Relaxed structures from a DFT study of Si on S's site in CdS (F-43m)

They can include metastable forms and reference structures, such as a clean host or a free molecule. Learned potentials proposed many of the starting structures, and made any amorphous part.

A periodic cell (Cd27S26Si, charge -1, net moment 1 μB), relaxed in DD-RSH-CAM:
54
Lattice="-8.8163 0 8.8163 0 8.8163 8.8163 -8.8163 8.8163 0" pbc="T T T"
Cd -5.871 5.876 0.007
Cd -11.699 8.839 2.935
Cd -8.832 5.877 2.954
Cd -2.95 5.863 2.955
Cd -5.908 8.791 2.959
S -4.4 4.371 4.423
S -10.231 10.351 4.362
S -7.363 7.28 4.464
Cd -8.816 8.841 5.839
Cd -11.756 5.882 5.893
Cd -5.86 5.863 5.879
Cd -0.028 5.862 5.891
Cd -14.703 8.836 5.935
Cd -2.94 8.798 5.885
Cd -11.762 11.699 5.884
S -7.396 4.468 7.314
S -10.316 7.407 7.34
S -10.301 13.185 7.348
S -4.41 7.322 7.359
S -13.285 10.348 7.411
S -7.345 10.279 7.353
Cd -11.722 2.917 8.812
Cd -8.851 5.932 8.799
Cd -11.818 8.841 8.839
Cd -5.87 8.817 8.818
Cd -8.818 11.75 8.826
Cd -11.753 14.678 8.814
Cd -8.79 17.6 8.813
Cd -5.997 3.088 8.914
S -10.313 4.454 10.264
S -13.2 7.295 10.299
S -7.345 7.35 10.297
Si -16.167 10.183 10.293
S -10.294 10.278 10.3
S -4.401 10.279 10.293
S -7.35 13.207 10.297
S -13.198 13.271 10.333
S -10.317 16.108 10.292
Cd -8.696 3.089 11.677
Cd -8.825 8.816 11.771
Cd -11.784 11.738 11.784
Cd -5.88 11.748 11.762
Cd -14.66 14.75 11.798
S -10.288 7.321 13.227
S -7.35 10.277 13.239
S -10.298 13.206 13.243
S -13.196 10.249 13.268
S -16.113 13.284 13.282
S -13.192 16.221 13.259
Cd -14.669 11.741 14.688
Cd -8.839 11.736 14.724
S -10.314 10.245 16.141
S -16.152 16.09 16.125
S -13.21 13.205 16.177

A periodic cell (Cd27S26Si, charge -2), relaxed in DD-RSH-CAM:
54
Lattice="-8.8163 0 8.8163 0 8.8163 8.8163 -8.8163 8.8163 0" pbc="T T T"
Cd -8.811 11.724 2.93
Cd -5.875 2.943 2.958
Cd -8.831 5.888 2.969
Cd -11.734 8.802 2.963
S -4.415 4.425 4.418
S -7.362 7.323 4.437
S -10.343 10.271 4.474
Cd -8.806 2.933 5.943
Cd -2.946 2.968 5.885
Cd -11.748 5.859 5.892
Cd -5.892 5.914 5.877
Cd -14.678 8.801 5.917
Cd -8.828 8.811 5.865
S -7.332 4.455 7.316
S -4.408 7.362 7.348
S -13.17 10.274 7.307
S -10.277 7.323 7.362
S -7.353 10.28 7.356
S -10.287 13.233 7.359
Cd -11.711 2.933 8.834
Cd -8.813 5.835 8.835
Cd -14.675 5.884 8.808
Cd -2.942 5.905 8.82
Cd -11.771 8.81 8.812
Cd -5.881 8.822 8.827
Cd -14.709 11.728 8.848
Cd -8.819 11.766 8.825
Cd -17.565 8.838 8.895
S -10.339 4.457 10.309
S -13.203 7.319 10.275
S -7.345 7.34 10.302
S -10.282 10.279 10.293
S -4.407 10.274 10.308
Si -16.187 10.36 10.275
S -7.344 13.218 10.3
S -13.174 13.266 10.29
S -10.319 16.115 10.314
Cd -14.779 8.88 11.672
Cd -11.773 5.915 11.759
Cd -8.815 8.82 11.772
Cd -11.791 11.757 11.765
Cd -14.695 14.652 11.764
S -10.297 7.361 13.241
S -13.216 10.277 13.241
S -7.336 10.273 13.245
S -10.28 13.188 13.246
S -13.224 16.134 13.239
S -16.175 13.263 13.276
Cd -8.822 5.899 14.7
Cd -11.764 8.872 14.699
Cd -14.7 11.756 14.659
S -16.15 16.113 16.14
S -10.302 10.268 16.16
S -13.217 13.187 16.17

A periodic cell (Cd27S26Si, charge +1, net moment 1 μB), relaxed in HSE06:
54
Lattice="-8.8163 0 8.8163 0 8.8163 8.8163 -8.8163 8.8163 0" pbc="T T T"
Cd -2.776 2.751 0.028
Cd -5.911 5.92 0.043
Cd -8.83 5.921 2.943
Cd -11.7 8.773 2.991
Cd -3.457 6.417 3.14
Cd -8.44 11.401 3.635
S -4.391 4.441 4.321
S -7.415 7.443 4.401
S -10.318 10.139 4.645
Cd -5.865 5.983 5.765
Cd -2.938 3.019 5.871
Cd -0.064 5.89 5.867
Cd -11.719 5.84 5.971
Cd -8.844 8.663 6.135
Cd -5.724 11.78 6.134
S -7.314 4.436 7.129
S -4.408 7.349 7.317
S -13.203 10.261 7.273
S -7.331 10.254 7.436
S -10.302 13.242 7.364
S -10.303 7.186 7.608
Cd -5.817 3.017 8.587
Cd -2.96 5.907 8.824
Cd -8.828 11.774 8.826
Cd -8.63 5.724 8.853
Cd -5.838 8.789 8.871
Cd -11.798 8.86 8.859
Si -16.725 10.762 9.893
S -9.431 3.55 10.183
S -13.264 13.193 10.231
S -10.265 16.188 10.238
S -7.307 7.272 10.332
S -13.578 7.696 10.306
S -4.334 10.241 10.335
S -10.308 10.3 10.295
S -7.37 13.24 10.296
Cd -8.806 8.825 11.686
Cd -5.87 11.761 11.685
Cd -15.171 9.326 11.777
Cd -11.8 11.775 11.753
Cd -14.648 14.638 11.8
S -10.31 7.335 13.142
S -7.304 10.251 13.146
S -13.321 10.353 13.223
S -10.32 13.25 13.191
S -13.158 16.086 13.261
S -16.007 13.26 13.472
Cd -8.803 11.747 14.544
Cd -11.846 8.827 14.58
Cd -5.855 8.793 14.624
S -10.317 10.247 15.933
S -16.143 16.129 16.089
S -13.074 13.228 16.427
Cd -8.892 8.754 17.397

A periodic cell (Cd27S26Si), relaxed in DD-RSH-CAM:
54
Lattice="-8.8163 0 8.8163 0 8.8163 8.8163 -8.8163 8.8163 0" pbc="T T T"
Cd -2.738 2.749 0.034
Cd -5.923 5.925 0.022
Cd -8.846 5.897 2.957
Cd -11.716 8.751 2.995
Cd -3.444 6.401 3.096
Cd -8.463 11.404 3.583
S -4.385 4.437 4.285
S -7.409 7.452 4.362
S -10.334 10.139 4.633
Cd -5.883 5.979 5.719
Cd -2.96 3.006 5.857
Cd -0.053 5.907 5.867
Cd -14.689 8.82 5.893
Cd -11.713 5.84 5.987
Cd -8.843 8.657 6.097
Cd -5.719 11.781 6.097
S -7.261 4.46 7.115
S -4.416 7.352 7.27
S -13.2 10.315 7.304
S -10.289 13.227 7.331
S -7.323 10.253 7.41
S -10.283 7.2 7.613
Cd -5.849 3.021 8.753
Cd -2.967 5.896 8.761
Cd -5.834 8.775 8.849
Cd -0.089 8.763 8.772
Cd -11.801 8.87 8.839
Cd -8.827 11.765 8.816
Cd -8.623 5.679 8.852
Si -7.87 1.977 9.848
S -9.465 3.586 10.171
S -7.297 7.271 10.321
S -13.576 7.695 10.286
S -4.334 10.232 10.318
S -10.299 10.3 10.298
S -7.366 13.235 10.291
S -13.183 13.257 10.265
S -10.337 16.1 10.274
Cd -8.79 8.819 11.686
Cd -15.227 9.356 11.698
Cd -5.875 11.736 11.678
Cd -11.788 11.78 11.771
Cd -14.624 14.654 11.81
S -10.308 7.328 13.117
S -7.304 10.248 13.165
S -13.337 10.332 13.187
S -10.301 13.224 13.238
S -13.179 16.112 13.322
S -16.018 13.269 13.453
Cd -11.843 8.836 14.553
Cd -8.785 11.73 14.629
S -10.318 10.196 15.946
S -16.189 16.145 16.127
S -13.081 13.216 16.428

A periodic cell (Cd27S26Si, charge +1, net moment 1 μB), relaxed in DD-RSH-CAM:
54
Lattice="-8.8163 0 8.8163 0 8.8163 8.8163 -8.8163 8.8163 0" pbc="T T T"
S -9.407 8.21 1.611
Cd -2.792 0.19 2.899
Cd -5.844 2.979 2.885
Cd -2.962 5.854 2.926
Cd -8.63 6.036 2.918
Cd -8.903 11.847 3.147
Cd -5.819 8.748 3.191
S -4.394 4.383 4.443
S -10.301 10.316 4.61
S -7.3 7.283 4.653
Cd -0.064 5.874 5.89
Cd -2.94 8.729 5.882
Cd -5.85 11.778 5.941
Cd -5.852 5.765 5.998
Cd -8.792 8.821 6.017
Cd -11.837 11.746 6.001
S -7.419 4.312 7.348
S -10.323 7.324 7.375
S -4.384 7.309 7.445
S -13.327 10.223 7.372
S -7.31 10.319 7.423
S -10.302 13.225 7.442
Cd -3.449 5.349 8.627
Cd -6.381 2.486 8.792
Cd -11.709 2.997 8.754
Cd -8.835 5.849 8.801
Cd -14.65 5.953 8.775
Cd -11.805 8.801 8.827
Cd -5.875 8.822 8.88
Cd -8.805 11.755 8.898
S -4.337 10.326 10.235
S -7.304 13.297 10.246
S -10.262 4.376 10.32
S -7.367 7.319 10.269
S -10.312 10.26 10.279
S -13.579 12.862 10.25
S -13.256 7.368 10.351
Si -16.621 9.728 10.633
Cd -5.915 5.834 11.704
Cd -8.827 8.807 11.741
Cd -11.81 11.712 11.714
S -10.314 13.369 12.957
S -13.089 16.153 12.963
S -7.323 10.304 13.142
S -10.296 7.314 13.203
S -13.187 10.294 13.318
S -16.141 13.244 13.297
Cd -8.845 11.922 14.428
Cd -5.728 8.798 14.453
Cd -11.721 14.744 14.596
S -10.349 10.448 15.894
S -16.029 16.133 15.935
S -13.168 13.302 16.119
Cd -8.498 9.197 16.922
